Relaxed structures: Pd8In

The outermost plane of Pd on both faces of a (110) film of Pd8In was replaced by Ni, Cu or Pt. The film has 18 atoms in its cell. They relaxed, at the in-plane lattice that an earlier step gave it.

A (110) film of Pd8In, about 12 Å thick ({100} on the underlying cubic axes), relaxed in PBEsol:
18
Lattice="3.9066 0 0 -1.9533 5.8774 0 0 0 22.8246" pbc="T T F"
Pd 0 0 6.527
Pd 1.953 1.968 6.551
Pd 0 3.909 6.551
In 1.953 0 8.463
Pd 0 1.975 8.483
Pd 1.953 3.902 8.483
Pd 0 0 10.447
Pd 1.953 1.964 10.448
Pd 0 3.913 10.448
Pd 1.953 0 12.377
Pd 0 1.964 12.377
Pd 1.953 3.913 12.377
Pd 1.953 1.975 14.341
Pd 0 3.902 14.341
In 0 0 14.362
Pd 1.953 0 16.298
Pd 0 1.968 16.274
Pd 1.953 3.909 16.274

A (110) film of Pd8In, about 12 Å thick ({100} on the underlying cubic axes), relaxed in r2SCAN:
18
Lattice="3.9066 0 0 -1.9533 5.8774 0 0 0 22.8246" pbc="T T F"
Pd 0 0 6.422
Pd 1.953 1.963 6.451
Pd 0 3.914 6.451
In 1.953 0 8.402
Pd 0 1.968 8.423
Pd 1.953 3.91 8.423
Pd 0 0 10.424
Pd 1.953 1.963 10.425
Pd 0 3.915 10.425
Pd 1.953 0 12.4
Pd 0 1.963 12.399
Pd 1.953 3.915 12.399
In 0 0 14.423
Pd 1.953 1.968 14.402
Pd 0 3.91 14.402
Pd 1.953 0 16.402
Pd 0 1.963 16.374
Pd 1.953 3.914 16.374

A (110) film of Pd8In, about 12 Å thick ({100} on the underlying cubic axes), with Ni for the outermost Pd, spin-polarized, relaxed in PBEsol:
18
Lattice="3.9066 0 0 -1.9533 5.8774 0 0 0 22.771" pbc="T T F"
Ni 0 0 6.738
Ni 1.953 1.952 6.76
Ni 0 3.925 6.76
Pd 0 1.982 8.373
Pd 1.953 3.895 8.373
In 1.953 0 8.512
Pd 0 0 10.423
Pd 1.953 1.982 10.408
Pd 0 3.896 10.408
Pd 1.953 0 12.347
Pd 0 1.982 12.363
Pd 1.953 3.896 12.363
In 0 0 14.259
Pd 1.953 1.982 14.398
Pd 0 3.895 14.398
Ni 1.953 0 16.033
Ni 0 1.952 16.011
Ni 1.953 3.925 16.011

A (110) film of Pd8In, about 12 Å thick ({100} on the underlying cubic axes), with Ni for the outermost Pd, spin-polarized, relaxed in r2SCAN (doubtful):
18
Lattice="3.9066 0 0 -1.9533 5.8774 0 0 0 22.771" pbc="T T F"
Ni 0 0 6.601
Ni 1.953 1.891 6.647
Ni 0 3.986 6.647
Pd 0 1.969 8.257
Pd 1.953 3.908 8.257
In 1.953 0 8.52
Pd 0 0 10.416
Pd 1.953 1.993 10.377
Pd 0 3.884 10.377
Pd 1.953 0 12.355
Pd 0 1.993 12.394
Pd 1.953 3.884 12.394
In 0 0 14.251
Pd 1.953 1.969 14.514
Pd 0 3.908 14.514
Ni 0 1.891 16.123
Ni 1.953 3.986 16.123
Ni 1.953 0 16.17

A (110) film of Pd8In, about 12 Å thick ({100} on the underlying cubic axes), with Cu for the outermost Pd, relaxed in PBEsol:
18
Lattice="3.9066 0 0 -1.9533 5.8774 0 0 0 22.771" pbc="T T F"
Cu 0 0 6.667
Cu 1.953 1.993 6.687
Cu 0 3.885 6.687
Pd 0 1.962 8.358
Pd 1.953 3.916 8.358
In 1.953 0 8.526
Pd 0 0 10.433
Pd 1.953 1.989 10.404
Pd 0 3.888 10.404
Pd 1.953 0 12.338
Pd 0 1.989 12.367
Pd 1.953 3.888 12.367
In 0 0 14.245
Pd 1.953 1.962 14.413
Pd 0 3.916 14.413
Cu 1.953 0 16.104
Cu 0 1.993 16.084
Cu 1.953 3.885 16.084

A (110) film of Pd8In, about 12 Å thick ({100} on the underlying cubic axes), with Cu for the outermost Pd, relaxed in r2SCAN:
18
Lattice="3.9066 0 0 -1.9533 5.8774 0 0 0 22.771" pbc="T T F"
Cu 0 0 6.584
Cu 1.953 1.991 6.606
Cu 0 3.886 6.606
Pd 0 1.953 8.288
Pd 1.953 3.925 8.288
In 1.953 0 8.485
Pd 0 0 10.413
Pd 1.953 1.99 10.38
Pd 0 3.888 10.38
Pd 1.953 0 12.358
Pd 0 1.99 12.391
Pd 1.953 3.888 12.391
In 0 0 14.286
Pd 1.953 1.953 14.483
Pd 0 3.925 14.483
Cu 1.953 0 16.187
Cu 0 1.991 16.165
Cu 1.953 3.886 16.165

A (110) film of Pd8In, about 12 Å thick ({100} on the underlying cubic axes), with Pt for the outermost Pd, relaxed in PBEsol:
18
Lattice="3.9066 0 0 -1.9533 5.8774 0 0 0 22.771" pbc="T T F"
Pt 0 0 6.472
Pt 1.953 1.962 6.499
Pt 0 3.915 6.499
Pd 0 1.976 8.44
Pd 1.953 3.902 8.44
In 1.953 0 8.461
Pd 0 0 10.424
Pd 1.953 1.969 10.418
Pd 0 3.909 10.418
Pd 1.953 0 12.347
Pd 0 1.969 12.352
Pd 1.953 3.909 12.352
In 0 0 14.31
Pd 1.953 1.976 14.331
Pd 0 3.902 14.331
Pt 1.953 0 16.299
Pt 0 1.962 16.272
Pt 1.953 3.915 16.272

A (110) film of Pd8In, about 12 Å thick ({100} on the underlying cubic axes), with Pt for the outermost Pd, relaxed in r2SCAN:
18
Lattice="3.9066 0 0 -1.9533 5.8774 0 0 0 22.771" pbc="T T F"
Pt 0 0 6.378
Pt 1.953 1.959 6.411
Pt 0 3.918 6.411
In 1.953 0 8.398
Pd 0 1.969 8.385
Pd 1.953 3.908 8.385
Pd 0 0 10.4
Pd 1.953 1.966 10.397
Pd 0 3.911 10.397
Pd 1.953 0 12.371
Pd 0 1.966 12.374
Pd 1.953 3.911 12.374
In 0 0 14.373
Pd 1.953 1.969 14.386
Pd 0 3.908 14.386
Pt 1.953 0 16.393
Pt 0 1.959 16.36
Pt 1.953 3.918 16.36
